Relaxed structures: MgZn2O3

Biaxial strain was applied to MgZn2O3 in the (10-10) plane. Positive strain is tensile. The atoms and the rest of the lattice relaxed, so that the only stress is the imposed one.

MgZn2O3 (P63mc), +1% biaxial strain in the (10-10) plane, relaxed in PBE (VASP):
{"group": "Cmc2_1", "cell": {"a": 3.328, "b": 5.65, "c": 15.89}, "sites": [["Mg", "4a", 0, 0.3324, 0.4985], ["O", "4a", 0, 0.331, 0.6249], ["O", "4a", 0, 0.3313, 0.9616], ["O", "4a", 0, 0.3315, 0.2939], ["Zn", "4a", 0, 0.3319, 0.8347], ["Zn", "4a", 0, 0.3324, 0.1667]]}

MgZn2O3 (P63mc), +2% biaxial strain in the (10-10) plane, relaxed in PBE (VASP):
{"group": "Cmc2_1", "cell": {"a": 3.361, "b": 5.594, "c": 16.047}, "sites": [["Mg", "4a", 0, 0.3313, 0.4988], ["O", "4a", 0, 0.3284, 0.6246], ["O", "4a", 0, 0.3294, 0.2936], ["O", "4a", 0, 0.3295, 0.9612], ["Zn", "4a", 0, 0.3307, 0.835], ["Zn", "4a", 0, 0.3319, 0.1671]]}

MgZn2O3 (P63mc), +3% biaxial strain in the (10-10) plane, relaxed in PBE (VASP):
{"group": "Cmc2_1", "cell": {"a": 3.393, "b": 5.539, "c": 16.205}, "sites": [["Mg", "4a", 0, 0.3305, 0.4991], ["O", "4a", 0, 0.3257, 0.6243], ["O", "4a", 0, 0.3272, 0.9609], ["O", "4a", 0, 0.3275, 0.2932], ["Zn", "4a", 0, 0.3295, 0.8354], ["Zn", "4a", 0, 0.3315, 0.1675]]}

MgZn2O3 (P63mc), +3% biaxial strain in the (10-10) plane, other dimensions held, relaxed in PBE (VASP):
{"group": "Cmc2_1", "cell": {"a": 3.393, "b": 5.706, "c": 16.205}, "sites": [["Mg", "4a", 0, 0.3319, 0.4986], ["O", "4a", 0, 0.3297, 0.625], ["O", "4a", 0, 0.3307, 0.2938], ["O", "4a", 0, 0.3307, 0.9612], ["Zn", "4a", 0, 0.3317, 0.8347], ["Zn", "4a", 0, 0.3328, 0.167]]}
